Relaxed structures: ScInO3

Superlattices of ScInO3 and GaInO3 were built with (0001) interfaces. Each has n planes of Sc and then n of Ga, and n was varied. Indices refer to the conventional cell of the ordered crystal (P63/mmc). Each stands free: its atoms and lattice relaxed, so the two kinds of layer share one in-plane lattice. The two pure crystals are given unstrained, in the same structure.

ScGaIn2O6 (P-6m2), 1 + 1 superlattice, relaxed in PBEsol (VASP):
{"group": "P-6m2", "cell": {"a": 3.39, "c": 12.245}, "sites": [["Ga", "1b", 0, 0, 0.5], ["In", "2i", "2/3", "1/3", 0.2586], ["O", "1e", "2/3", "1/3", 0], ["O", "1f", "2/3", "1/3", 0.5], ["O", "2g", 0, 0, 0.3412], ["O", "2h", "1/3", "2/3", 0.1727], ["Sc", "1c", "1/3", "2/3", 0]]}
